Relaxed structures: UCoAs2

One point defect at a time was put into UCoAs2: Co vacancy; Co-on-U antisite; N interstitial. The perfect cell has 32 atoms. In each cell the atoms and the lattice relaxed.

A neutral Co-on-U antisite in UCoAs2 (P4/nmm), 32-atom cell, spin-polarized, relaxed in PBEsol (doubtful):
32
Lattice="0.0001 7.7586 0 -7.8633 -0.0001 0.0341 3.8927 -3.8792 8.6935" pbc="T T T"
As -6.035 5.824 0.112
U -1.969 -0.02 2.129
U -1.969 3.909 2.129
U -5.876 0.024 2.237
U -5.876 3.865 2.237
As -3.869 1.945 3.034
As -0.022 1.945 3.015
As 0.007 5.824 3.029
As -3.92 5.824 3.051
Co -5.848 1.944 4.325
Co -5.884 -1.935 4.426
Co -1.951 -1.935 4.392
Co -3.92 0.01 4.443
Co -0.017 -0.01 4.383
Co -1.964 1.945 4.41
Co -3.919 3.879 4.444
Co -0.017 3.899 4.383
As 1.903 0.07 5.719
As 1.903 3.819 5.719
As -1.911 0.05 5.779
As -1.911 3.839 5.78
U -3.914 -1.935 6.454
U 0.014 -1.935 6.52
U -3.973 1.945 6.507
Co -0.943 1.944 6.894
As -0.079 0.142 8.585
As 1.931 1.945 8.615
As -0.079 3.748 8.586
As -3.955 -3.833 8.717
As -1.983 -1.935 8.698
As 1.987 -1.935 8.661
As -3.955 -0.037 8.717

A neutral N interstitial in UCoAs2 (P4/nmm), 32-atom cell, spin-polarized, relaxed in PBEsol:
33
Lattice="0 7.7941 0 -7.8629 0 0 3.9315 -3.897 8.9742" pbc="T T T"
N -1.966 1.949 1.359
U -5.897 0.008 2.188
U -1.966 0.046 2.22
U -5.897 3.889 2.188
U -1.966 3.851 2.22
As -3.937 5.846 3.087
As 0.006 5.846 3.087
As -4.034 1.949 3.205
As 0.103 1.949 3.205
Co -1.966 1.949 4.405
Co -5.897 5.846 4.446
Co -1.966 5.846 4.448
Co -3.937 -0.023 4.487
Co 0.006 -0.023 4.487
Co -3.937 3.92 4.487
Co 0.006 3.92 4.487
Co 1.966 1.949 4.589
As -1.966 0.034 5.803
As 1.966 -0.032 5.846
As -1.966 3.864 5.803
As 1.966 3.929 5.846
U -3.863 -1.948 6.648
U -0.068 -1.948 6.648
U -3.933 1.949 6.704
U 0.001 1.949 6.704
As 1.966 -1.95 8.501
As -1.966 -1.948 8.915
As -3.916 0.015 8.902
As -0.016 0.015 8.902
As -1.966 1.949 8.928
As 1.966 1.948 8.94
As -3.916 3.882 8.902
As -0.016 3.882 8.902
